Relaxed structures: HfMo2N3

Biaxial strain was applied to HfMo2N3 in the (11-20) plane. Positive strain is tensile. The atoms and the rest of the lattice relaxed, so that the only stress is the imposed one.

HfMo2N3 (P63/mmc), unstable to distortion according to a learned potential, relaxed in r2SCAN (VASP):
{"group": "P6_3/mmc", "cell": {"a": 2.918, "c": 17.203}, "sites": [["Hf", "2a", 0, 0, 0], ["Mo", "4e", 0, 0, 0.1686], ["N", "2c", "1/3", "2/3", 0.25], ["N", "4f", "1/3", "2/3", 0.5861]]}

HfMo2N3 (P63/mmc), +1% biaxial strain in the (11-20) plane, relaxed in r2SCAN (VASP):
{"group": "Cmcm", "cell": {"a": 2.896, "b": 5.103, "c": 17.38}, "sites": [["Hf", "4a", 0, 0, 0], ["Mo", "8f", 0, 0, 0.1685], ["N", "4c", 0, 0.3309, 0.25], ["N", "8f", 0, 0.3315, 0.5862]]}

HfMo2N3 (P63/mmc), +1% biaxial strain in the (11-20) plane, relaxed in PBEsol (VASP):
{"group": "Cmcm", "cell": {"a": 2.87, "b": 5.056, "c": 17.34}, "sites": [["Hf", "4a", 0, 0, 0], ["Mo", "8f", 0, 0, 0.6686], ["N", "4c", 0, 0.331, 0.25], ["N", "8f", 0, 0.3315, 0.5876]]}

HfMo2N3 (P63/mmc), +2% biaxial strain in the (11-20) plane, relaxed in r2SCAN (VASP):
{"group": "Cmcm", "cell": {"a": 2.877, "b": 5.154, "c": 17.552}, "sites": [["Hf", "4a", 0, 0, 0], ["Mo", "8f", 0, 0.0001, 0.6685], ["N", "4c", 0, 0.3288, 0.25], ["N", "8f", 0, 0.3301, 0.5864]]}

HfMo2N3 (P63/mmc), +2% biaxial strain in the (11-20) plane, relaxed in PBEsol (VASP):
{"group": "Cmcm", "cell": {"a": 2.851, "b": 5.107, "c": 17.512}, "sites": [["Hf", "4a", 0, 0, 0], ["Mo", "8f", 0, 0.0001, 0.6686], ["N", "4c", 0, 0.3288, 0.25], ["N", "8f", 0, 0.33, 0.5878]]}

HfMo2N3 (P63/mmc), +3% biaxial strain in the (11-20) plane, relaxed in r2SCAN (VASP):
{"group": "Cmcm", "cell": {"a": 2.86, "b": 5.204, "c": 17.724}, "sites": [["Hf", "4a", 0, 0, 0], ["Mo", "8f", 0, 0.0001, 0.6684], ["N", "4c", 0, 0.3271, 0.25], ["N", "8f", 0, 0.3287, 0.5866]]}

HfMo2N3 (P63/mmc), +3% biaxial strain in the (11-20) plane, relaxed in PBEsol (VASP):
{"group": "Cmcm", "cell": {"a": 2.834, "b": 5.157, "c": 17.684}, "sites": [["Hf", "4a", 0, 0, 0], ["Mo", "8f", 0, 0.0003, 0.6686], ["N", "4c", 0, 0.3269, 0.25], ["N", "8f", 0, 0.3287, 0.5881]]}

HfMo2N3 (P63/mmc), +3% biaxial strain in the (11-20) plane, other dimensions held, relaxed in r2SCAN (VASP):
{"group": "Cmcm", "cell": {"a": 2.917, "b": 5.204, "c": 17.724}, "sites": [["Hf", "4a", 0, 0, 0], ["Mo", "8f", 0, 0, 0.1685], ["N", "4c", 0, 0.3297, 0.25], ["N", "8f", 0, 0.3308, 0.5862]]}

HfMo2N3 (P63/mmc), +3% biaxial strain in the (11-20) plane, other dimensions held, relaxed in PBEsol (VASP):
{"group": "Cmcm", "cell": {"a": 2.89, "b": 5.157, "c": 17.684}, "sites": [["Hf", "4a", 0, 0, 0], ["Mo", "8f", 0, 0.0002, 0.6687], ["N", "4c", 0, 0.3295, 0.25], ["N", "8f", 0, 0.3309, 0.5879]]}
